Relaxed structures: Ga6Al2P5Sb3

Biaxial strain was applied to Ga6Al2P5Sb3 in the (11-20) plane. Positive strain is tensile. Indices refer to the conventional cell of the ordered crystal (R3m). The atoms and the rest of the lattice relaxed, so that the only stress is the imposed one.

Ga6Al2P5Sb3 (R3m), relaxed in PBEsol (VASP):
{"group": "R3m", "cell": {"a": 4.03, "c": 79.417}, "sites": [["Al", "3a", 0, 0, 0.3797], ["Al", "3a", 0, 0, 0.8758], ["Ga", "3a", 0, 0, 0.1236], ["Ga", "3a", 0, 0, 0.2477], ["Ga", "3a", 0, 0, 0.4955], ["Ga", "3a", 0, 0, 0.6276], ["Ga", "3a", 0, 0, 0.7517], ["Ga", "3a", 0, 0, 0.9994], ["P", "3a", 0, 0, 0.1534], ["P", "3a", 0, 0, 0.4094], ["P", "3a", 0, 0, 0.6571], ["P", "3a", 0, 0, 0.7814], ["P", "3a", 0, 0, 0.9055], ["Sb", "3a", 0, 0, 0.0325], ["Sb", "3a", 0, 0, 0.281], ["Sb", "3a", 0, 0, 0.5287]]}

Ga6Al2P5Sb3 (R3m), -1.6% biaxial strain in the (11-20) plane, relaxed in r2SCAN (VASP):
{"group": "Cm", "cell": {"a": 6.889, "b": 4.083, "c": 26.207, "beta": 95.03}, "sites": [["Al", "2a", 0.1203, 0.5, 0.8616], ["Al", "2a", 0.1216, 0, 0.373], ["Ga", "2a", 0.0015, 0.5, 0.5131], ["Ga", "2a", 0.2496, 0, 0.7454], ["Ga", "2a", 0.2499, 0.5, 0.2569], ["Ga", "2a", 0.371, 0, 0.1177], ["Ga", "2a", 0.3756, 0.5, 0.6291], ["Ga", "2a", 0.4999, 0.5, 0.002], ["P", "2a", 0.0936, 0.5, 0.7722], ["P", "2a", 0.094, 0, 0.2835], ["P", "2a", 0.2196, 0, 0.6557], ["P", "2a", 0.3438, 0, 0.0286], ["P", "2a", 0.3454, 0.5, 0.5394], ["Sb", "2a", 0.2212, 0.5, 0.1567], ["Sb", "2a", 0.471, 0.5, 0.902], ["Sb", "2a", 0.4719, 0, 0.4132]]}

Ga6Al2P5Sb3 (R3m), -1.6% biaxial strain in the (11-20) plane, relaxed in PBEsol (VASP):
{"group": "Cm", "cell": {"a": 6.869, "b": 4.077, "c": 26.15, "beta": 95.02}, "sites": [["Al", "2a", 0.1203, 0.5, 0.8611], ["Al", "2a", 0.1207, 0, 0.3726], ["Ga", "2a", 0.0012, 0.5, 0.5139], ["Ga", "2a", 0.2493, 0, 0.7452], ["Ga", "2a", 0.251, 0.5, 0.2569], ["Ga", "2a", 0.3703, 0, 0.1175], ["Ga", "2a", 0.3754, 0.5, 0.6295], ["Ga", "2a", 0.4994, 0.5, 0.0024], ["P", "2a", 0.0936, 0.5, 0.7715], ["P", "2a", 0.0951, 0, 0.2829], ["P", "2a", 0.2195, 0, 0.6554], ["P", "2a", 0.3435, 0, 0.0284], ["P", "2a", 0.3452, 0.5, 0.5396], ["Sb", "2a", 0.2211, 0.5, 0.1568], ["Sb", "2a", 0.4721, 0.5, 0.9024], ["Sb", "2a", 0.4724, 0, 0.4138]]}

Ga6Al2P5Sb3 (R3m), -0.8% biaxial strain in the (11-20) plane, relaxed in r2SCAN (VASP):
{"group": "Cm", "cell": {"a": 6.945, "b": 4.063, "c": 26.42, "beta": 95.03}, "sites": [["Al", "2a", 0.1206, 0.5, 0.8617], ["Al", "2a", 0.1229, 0, 0.3729], ["Ga", "2a", 0.0005, 0, 0.0019], ["Ga", "2a", 0.0021, 0.5, 0.5128], ["Ga", "2a", 0.249, 0, 0.7453], ["Ga", "2a", 0.2512, 0.5, 0.2566], ["Ga", "2a", 0.3718, 0, 0.1176], ["Ga", "2a", 0.3761, 0.5, 0.629], ["P", "2a", 0.0921, 0.5, 0.7725], ["P", "2a", 0.0943, 0, 0.2836], ["P", "2a", 0.2192, 0, 0.6559], ["P", "2a", 0.3436, 0, 0.0288], ["P", "2a", 0.3453, 0.5, 0.5395], ["Sb", "2a", 0.2203, 0.5, 0.1567], ["Sb", "2a", 0.4695, 0.5, 0.9021], ["Sb", "2a", 0.4715, 0, 0.4131]]}

Ga6Al2P5Sb3 (R3m), -0.8% biaxial strain in the (11-20) plane, relaxed in PBEsol (VASP):
{"group": "Cm", "cell": {"a": 6.925, "b": 4.053, "c": 26.362, "beta": 95.02}, "sites": [["Al", "2a", 0.1202, 0.5, 0.861], ["Al", "2a", 0.1228, 0, 0.3727], ["Ga", "2a", 0.0031, 0.5, 0.5137], ["Ga", "2a", 0.2486, 0, 0.745], ["Ga", "2a", 0.2517, 0.5, 0.2568], ["Ga", "2a", 0.3712, 0, 0.1173], ["Ga", "2a", 0.376, 0.5, 0.6293], ["Ga", "2a", 0.5, 0.5, 0.0021], ["P", "2a", 0.0919, 0.5, 0.7717], ["P", "2a", 0.0948, 0, 0.2832], ["P", "2a", 0.219, 0, 0.6556], ["P", "2a", 0.3431, 0, 0.0286], ["P", "2a", 0.3461, 0.5, 0.5398], ["Sb", "2a", 0.2199, 0.5, 0.1569], ["Sb", "2a", 0.4696, 0.5, 0.9024], ["Sb", "2a", 0.4721, 0, 0.4138]]}

Ga6Al2P5Sb3 (R3m), +0.8% biaxial strain in the (11-20) plane, relaxed in r2SCAN (VASP):
{"group": "Cm", "cell": {"a": 7.057, "b": 4.024, "c": 26.846, "beta": 95.03}, "sites": [["Al", "2a", 0.1211, 0.5, 0.8615], ["Al", "2a", 0.1255, 0, 0.3727], ["Ga", "2a", 0.0006, 0, 0.0016], ["Ga", "2a", 0.0049, 0.5, 0.5125], ["Ga", "2a", 0.2478, 0, 0.7452], ["Ga", "2a", 0.2526, 0.5, 0.2564], ["Ga", "2a", 0.3744, 0, 0.1174], ["Ga", "2a", 0.376, 0.5, 0.6288], ["P", "2a", 0.0898, 0.5, 0.7728], ["P", "2a", 0.0945, 0, 0.2839], ["P", "2a", 0.2179, 0, 0.6563], ["P", "2a", 0.3425, 0, 0.0291], ["P", "2a", 0.3466, 0.5, 0.5398], ["Sb", "2a", 0.2188, 0.5, 0.1567], ["Sb", "2a", 0.4662, 0.5, 0.9022], ["Sb", "2a", 0.4707, 0, 0.4131]]}

Ga6Al2P5Sb3 (R3m), +0.8% biaxial strain in the (11-20) plane, relaxed in PBEsol (VASP):
{"group": "Cm", "cell": {"a": 7.036, "b": 4.008, "c": 26.787, "beta": 95.02}, "sites": [["Al", "2a", 0.121, 0.5, 0.8609], ["Al", "2a", 0.1256, 0, 0.3725], ["Ga", "2a", 0.001, 0, 0.0018], ["Ga", "2a", 0.0056, 0.5, 0.5133], ["Ga", "2a", 0.248, 0, 0.7448], ["Ga", "2a", 0.2527, 0.5, 0.2565], ["Ga", "2a", 0.3734, 0, 0.1171], ["Ga", "2a", 0.3768, 0.5, 0.6291], ["P", "2a", 0.0896, 0.5, 0.7721], ["P", "2a", 0.0942, 0, 0.2835], ["P", "2a", 0.2183, 0, 0.656], ["P", "2a", 0.3425, 0, 0.0289], ["P", "2a", 0.347, 0.5, 0.54], ["Sb", "2a", 0.218, 0.5, 0.1569], ["Sb", "2a", 0.4659, 0.5, 0.9025], ["Sb", "2a", 0.4704, 0, 0.4139]]}

Ga6Al2P5Sb3 (R3m), +1.6% biaxial strain in the (11-20) plane, relaxed in r2SCAN (VASP):
{"group": "Cm", "cell": {"a": 7.113, "b": 4.008, "c": 27.059, "beta": 95.03}, "sites": [["Al", "2a", 0.1218, 0.5, 0.8614], ["Al", "2a", 0.1265, 0, 0.3727], ["Ga", "2a", 0.0009, 0, 0.0015], ["Ga", "2a", 0.0051, 0.5, 0.5124], ["Ga", "2a", 0.2473, 0, 0.745], ["Ga", "2a", 0.2529, 0.5, 0.2564], ["Ga", "2a", 0.3756, 0.5, 0.6286], ["Ga", "2a", 0.3758, 0, 0.1173], ["P", "2a", 0.089, 0.5, 0.7729], ["P", "2a", 0.0944, 0, 0.2841], ["P", "2a", 0.2172, 0, 0.6563], ["P", "2a", 0.3425, 0, 0.0293], ["P", "2a", 0.3464, 0.5, 0.5399], ["Sb", "2a", 0.2188, 0.5, 0.1568], ["Sb", "2a", 0.4655, 0.5, 0.9022], ["Sb", "2a", 0.4702, 0, 0.4131]]}

Ga6Al2P5Sb3 (R3m), +1.6% biaxial strain in the (11-20) plane, relaxed in PBEsol (VASP):
{"group": "Cm", "cell": {"a": 7.092, "b": 3.989, "c": 27.0, "beta": 95.02}, "sites": [["Al", "2a", 0.1218, 0.5, 0.8609], ["Al", "2a", 0.1266, 0, 0.3724], ["Ga", "2a", 0.0012, 0, 0.0018], ["Ga", "2a", 0.0062, 0.5, 0.5132], ["Ga", "2a", 0.2479, 0, 0.7448], ["Ga", "2a", 0.253, 0.5, 0.2563], ["Ga", "2a", 0.3744, 0, 0.117], ["Ga", "2a", 0.3771, 0.5, 0.629], ["P", "2a", 0.0889, 0.5, 0.7724], ["P", "2a", 0.0939, 0, 0.2836], ["P", "2a", 0.218, 0, 0.6562], ["P", "2a", 0.3421, 0, 0.0291], ["P", "2a", 0.3471, 0.5, 0.5402], ["Sb", "2a", 0.2173, 0.5, 0.1568], ["Sb", "2a", 0.4648, 0.5, 0.9025], ["Sb", "2a", 0.4698, 0, 0.4139]]}

Ga6Al2P5Sb3 (R3m), +1.6% biaxial strain in the (11-20) plane, other dimensions held, relaxed in r2SCAN (VASP):
{"group": "Cm", "cell": {"a": 7.113, "b": 4.042, "c": 27.059, "beta": 95.03}, "sites": [["Al", "2a", 0.1214, 0.5, 0.8615], ["Al", "2a", 0.1257, 0, 0.3728], ["Ga", "2a", 0.0009, 0, 0.0016], ["Ga", "2a", 0.0043, 0.5, 0.5124], ["Ga", "2a", 0.2474, 0, 0.745], ["Ga", "2a", 0.2528, 0.5, 0.2565], ["Ga", "2a", 0.3754, 0, 0.1175], ["Ga", "2a", 0.3756, 0.5, 0.6286], ["P", "2a", 0.0895, 0.5, 0.773], ["P", "2a", 0.0947, 0, 0.2841], ["P", "2a", 0.2176, 0, 0.6563], ["P", "2a", 0.3429, 0, 0.0293], ["P", "2a", 0.3461, 0.5, 0.5398], ["Sb", "2a", 0.2192, 0.5, 0.1567], ["Sb", "2a", 0.466, 0.5, 0.902], ["Sb", "2a", 0.4704, 0, 0.413]]}

Ga6Al2P5Sb3 (R3m), +1.6% biaxial strain in the (11-20) plane, other dimensions held, relaxed in PBEsol (VASP):
{"group": "Cm", "cell": {"a": 7.092, "b": 4.03, "c": 27.0, "beta": 95.02}, "sites": [["Al", "2a", 0.1214, 0.5, 0.861], ["Al", "2a", 0.1258, 0, 0.3726], ["Ga", "2a", 0.0009, 0, 0.0018], ["Ga", "2a", 0.0055, 0.5, 0.5132], ["Ga", "2a", 0.248, 0, 0.7448], ["Ga", "2a", 0.2526, 0.5, 0.2564], ["Ga", "2a", 0.3738, 0, 0.1172], ["Ga", "2a", 0.3768, 0.5, 0.629], ["P", "2a", 0.0897, 0.5, 0.7724], ["P", "2a", 0.0942, 0, 0.2837], ["P", "2a", 0.2183, 0, 0.6561], ["P", "2a", 0.3425, 0, 0.0291], ["P", "2a", 0.3469, 0.5, 0.5401], ["Sb", "2a", 0.2179, 0.5, 0.1567], ["Sb", "2a", 0.4657, 0.5, 0.9024], ["Sb", "2a", 0.4701, 0, 0.4136]]}
